Computed properties of Ga2Sc2Se3Te3 (P2/m)

Ga2Sc2Se3Te3 was derived from Bi2Sb2Se3Te3 (P2/m; itself made from Bi2Te3 by substitution) by replacing Bi by Ga, then replacing Sb by Sc.

How was it computed?
r2SCAN+D3(BJ): meta-GGA DFT, gave the structure
HSE06+D3(BJ): hybrid DFT, relaxed for itself
rVV10: plane-wave DFT, relaxed for itself

Computing times, on virtual CPUs of a shared AMD EPYC server
Method | k-points | One run
r2SCAN+D3(BJ) | 5×8×3 | 1.7 min on 1 CPU
rVV10 | 5×8×3 | 66 s on 1 CPU
r2SCAN | 5×8×3 | 76 s on 1 CPU
HSE06+D3(BJ) | 5×8×3 | 2 min on 6 CPUs
One run is the wall time to compute the 10-atom cell from scratch, at fixed geometry with those k-points, plus any analysis of its bands, orbitals and charges, which differs between methods.

A machine-learned potential finds that this structure, once disturbed, distorts and gains at least 22 meV per atom. HSE06+D3(BJ): In tests on layered crystals, this functional made a layer's own lattice about 1% too small, and put the layers about 3% too close. HSE06+D3(BJ) tends to make a metal's bands too wide and its moments too large, so a GGA is often nearer to measurement. The density of states is a broadened average over interpolated bands, and can be 20% or more from the value at the Fermi level itself.

Where are the atoms?
The crystal is monoclinic (P2/m). Its primitive cell in POSCAR format:
Ga2Sc2Se3Te3
1.0
7.0559 0 0.293
0 3.831 0
-1.9683 0 9.7279
Se Sc Te Ga
3 2 3 2
Direct
0.2928 0.5 0.3242
0.5 0.5 0
0.7072 0.5 0.6758
0.5972 0 0.8312
0.4028 0 0.1688
0.7788 0 0.3391
0 0 0
0.2212 0 0.6609
0.0433 0.5 0.7756
0.9567 0.5 0.2244

What does the calculation predict?
Property | r2SCAN+D3(BJ) | HSE06+D3(BJ) | rVV10
Formation energy (eV/atom) | −1.036 | −1.045 | −0.854
Volume per atom (Å³) | 26.52 | 24.99 | 27.37
Bulk modulus (GPa) | 31 | n/a | 33
Density of states at E_F (states/eV per atom) | 0.17 | 0.12 | 0.25
Shear modulus (GPa) | 19 | n/a | 17

It has no band gap in r2SCAN+D3(BJ). It has none in HSE06+D3(BJ) either.

What is known of its stability?
At 0 K, rVV10 finds it unstable, with imaginary vibration at the zone centre (down to 90i cm⁻¹).